Relaxed structures from a DFT study of Ru on C's site in C (Fd-3m)

They can include metastable forms and reference structures, such as a clean host or a free molecule. Learned potentials proposed many of the starting structures, and made any amorphous part.

A periodic cell (C127Ru, charge -1, atomic moments summing to 0.7 μB), relaxed in r2SCAN:
128
Lattice="7.1195 -7.1195 0 7.1195 0 7.1195 0 -7.1195 7.1195" pbc="T T T"
C 4.858 -3.966 1.329
C 3.134 -2.24 1.329
C 1.477 -0.581 1.45
C 6.423 -5.545 1.58
C 3.988 -4.888 2.23
C 2.224 -3.118 2.227
C 7.589 -8.488 2.253
C 5.729 -6.659 2.276
C 6.676 -7.561 3.12
C 8.454 -5.785 3.121
C 3.11 -4.003 3.114
C 6.679 -3.968 3.149
C 1.331 -2.243 3.134
C 4.895 -2.218 3.113
C 3.137 -0.439 3.135
C 4.857 -5.79 3.153
C 7.567 -10.232 4.004
C 5.785 -8.452 4.006
C 9.345 -8.454 4.011
C 3.993 -6.669 4.012
C 7.562 -6.673 4.006
C 2.225 -4.891 3.998
C 5.777 -4.89 4.018
C 4.003 -3.112 4.005
C 6.674 -9.342 4.895
C 4.895 -7.563 4.896
C 8.454 -7.563 4.896
C 3.136 -5.79 4.876
C 6.675 -5.783 4.898
C 10.234 -5.782 4.895
C 1.331 -3.981 4.873
C 4.896 -4.004 4.899
C 8.455 -4.002 4.895
C 3.113 -2.222 4.895
C 6.677 -2.241 4.877
C 4.874 -0.439 4.873
C 7.591 -11.984 5.744
C 5.785 -10.232 5.785
C 9.345 -10.226 5.782
C 4.005 -8.452 5.785
C 7.563 -8.452 5.785
C 11.115 -8.455 5.781
C 2.257 -6.656 5.752
C 5.784 -6.673 5.785
C 9.343 -6.673 5.785
C 4.01 -4.891 5.783
C 7.564 -4.893 5.785
C 5.78 -3.119 5.783
C 1.486 -5.665 6.525
C 6.557 -0.58 6.536
C 6.677 -11.119 6.676
C 4.895 -9.342 6.674
C 8.454 -9.341 6.675
C 3.122 -7.562 6.674
C 6.675 -7.563 6.675
C 10.233 -7.563 6.675
C 4.898 -5.783 6.674
C 8.455 -5.782 6.674
C 12.009 -5.783 6.676
C 3.137 -3.982 6.678
C 6.676 -4.005 6.674
C 10.233 -4.002 6.674
C 4.875 -2.244 6.678
C 8.454 -2.226 6.676
C 9.381 -11.984 7.54
C 12.874 -8.485 7.544
C 5.729 -11.963 7.579
C 3.994 -10.225 7.568
C 7.563 -10.232 7.564
C 11.124 -10.231 7.561
C 2.254 -8.482 7.581
C 5.784 -8.453 7.564
C 9.343 -8.453 7.564
C 4.007 -6.674 7.562
C 7.563 -6.673 7.564
C 11.121 -6.673 7.565
C 5.784 -4.894 7.563
C 9.342 -4.894 7.564
C 7.564 -3.115 7.563
Ru 7.481 -13.691 7.652
C 8.454 -11.118 8.452
C 6.675 -9.339 8.454
C 10.234 -9.343 8.455
C 4.897 -7.563 8.453
C 8.455 -7.563 8.454
C 12.009 -7.561 8.455
C 3.125 -5.786 8.45
C 6.675 -5.783 8.454
C 10.231 -5.783 8.454
C 4.897 -4.003 8.454
C 8.454 -4.005 8.453
C 6.68 -2.23 8.451
C 11.125 -12.015 9.341
C 5.778 -10.219 9.348
C 9.342 -10.232 9.341
C 12.906 -10.233 9.341
C 4.009 -8.454 9.346
C 7.564 -8.452 9.343
C 11.121 -8.451 9.342
C 5.784 -6.674 9.343
C 9.342 -6.673 9.343
C 7.563 -4.894 9.342
C 9.38 -13.816 9.373
C 7.549 -11.961 9.396
C 10.235 -11.125 10.232
C 8.455 -9.342 10.235
C 12.016 -9.342 10.232
C 6.675 -7.564 10.232
C 10.233 -7.563 10.235
C 4.897 -5.783 10.233
C 8.454 -5.784 10.231
C 6.675 -4.003 10.233
C 11.123 -13.795 11.125
C 9.342 -12.015 11.125
C 12.906 -12.015 11.122
C 7.562 -10.224 11.132
C 11.124 -10.233 11.123
C 5.78 -8.454 11.117
C 9.341 -8.451 11.122
C 7.564 -6.674 11.12
C 12.016 -11.125 12.014
C 10.234 -9.343 12.014
C 8.455 -7.56 12.009
C 6.68 -5.786 12.006
C 12.873 -13.814 12.868
C 11.121 -12.014 12.905
C 9.341 -10.234 12.905
C 7.549 -8.48 12.875
